Relaxed structures: V6AlSn

In V6AlSn, one Al atom in 4 was replaced by Si, Zn or Cd. All runs used one cell of 32 atoms, in which the atoms and the lattice relaxed.

V6AlSn (Pm-3), relaxed in r2SCAN:
{"group": "Pm-3", "cell": {"a": 4.861}, "sites": [["Al", "1a", 0, 0, 0], ["Sn", "1b", 0.5, 0.5, 0.5], ["V", "6g", 0, 0.2353, 0.5]]}

V6AlSn (Pm-3), relaxed in PBEsol:
{"group": "Pm-3", "cell": {"a": 4.828}, "sites": [["Al", "1a", 0, 0, 0], ["Sn", "1b", 0.5, 0.5, 0.5], ["V", "6g", 0, 0.2345, 0.5]]}

V6AlSn (Pm-3), relaxed in HSE06:
{"group": "Pm-3", "cell": {"a": 4.837}, "sites": [["Al", "1a", 0, 0, 0], ["Sn", "1b", 0.5, 0.5, 0.5], ["V", "6g", 0, 0.2318, 0.5]]}

V6AlSn (Pm-3), relaxed in HISS:
{"group": "Pm-3", "cell": {"a": 4.817}, "sites": [["Al", "1a", 0, 0, 0], ["Sn", "1b", 0.5, 0.5, 0.5], ["V", "6g", 0, 0.2289, 0.5]]}

Si substituting for Al in V6AlSn (Pm-3), 1 in 4, relaxed in r2SCAN:
{"group": "Im-3", "cell": {"a": 9.699}, "sites": [["Al", "6b", 0, 0, 0.5], ["Si", "2a", 0, 0, 0], ["Sn", "8c", 0.25, 0.25, 0.25], ["V", "24g", 0, 0.1186, 0.242], ["V", "24g", 0, 0.3828, 0.2511]]}

Si substituting for Al in V6AlSn (Pm-3), 1 in 4, relaxed in PBEsol:
{"group": "Im-3", "cell": {"a": 9.634}, "sites": [["Al", "6b", 0, 0, 0.5], ["Si", "2a", 0, 0, 0], ["Sn", "8c", 0.25, 0.25, 0.25], ["V", "24g", 0, 0.1182, 0.2425], ["V", "24g", 0, 0.3836, 0.2508]]}

Zn substituting for Al in V6AlSn (Pm-3), 1 in 4, spin-polarized, relaxed in r2SCAN:
{"group": "Im-3", "cell": {"a": 9.721}, "sites": [["Al", "6b", 0, 0, 0.5], ["Sn", "8c", 0.25, 0.25, 0.25], ["V", "24g", 0, 0.1166, 0.2517], ["V", "24g", 0, 0.3818, 0.2494], ["Zn", "2a", 0, 0, 0]]}

Zn substituting for Al in V6AlSn (Pm-3), 1 in 4, spin-polarized, relaxed in PBEsol:
{"group": "Im-3", "cell": {"a": 9.648}, "sites": [["Al", "6b", 0, 0, 0.5], ["Sn", "8c", 0.25, 0.25, 0.25], ["V", "24g", 0, 0.1162, 0.2506], ["V", "24g", 0, 0.3813, 0.2495], ["Zn", "2a", 0, 0, 0]]}

Cd substituting for Al in V6AlSn (Pm-3), 1 in 4, relaxed in r2SCAN:
{"group": "Im-3", "cell": {"a": 9.763}, "sites": [["Al", "6b", 0, 0, 0.5], ["Cd", "2a", 0, 0, 0], ["Sn", "8c", 0.25, 0.25, 0.25], ["V", "24g", 0, 0.1208, 0.2626], ["V", "24g", 0, 0.3782, 0.2472]]}

Cd substituting for Al in V6AlSn (Pm-3), 1 in 4, relaxed in PBEsol:
{"group": "Im-3", "cell": {"a": 9.692}, "sites": [["Al", "6b", 0, 0, 0.5], ["Cd", "2a", 0, 0, 0], ["Sn", "8c", 0.25, 0.25, 0.25], ["V", "24g", 0, 0.1199, 0.2612], ["V", "24g", 0, 0.3796, 0.2475]]}

Cd substituting for Al in V6AlSn (Pm-3), 1 in 4, relaxed in HSE06:
{"group": "Im-3", "cell": {"a": 9.723}, "sites": [["Al", "6b", 0, 0, 0.5], ["Cd", "2a", 0, 0, 0], ["Sn", "8c", 0.25, 0.25, 0.25], ["V", "24g", 0, 0.1205, 0.2663], ["V", "24g", 0, 0.3762, 0.245]]}

Cd substituting for Al in V6AlSn (Pm-3), 1 in 4, relaxed in HISS:
{"group": "Im-3", "cell": {"a": 9.695}, "sites": [["Al", "6b", 0, 0, 0.5], ["Cd", "2a", 0, 0, 0], ["Sn", "8c", 0.25, 0.25, 0.25], ["V", "24g", 0, 0.1191, 0.2664], ["V", "24g", 0, 0.3753, 0.244]]}
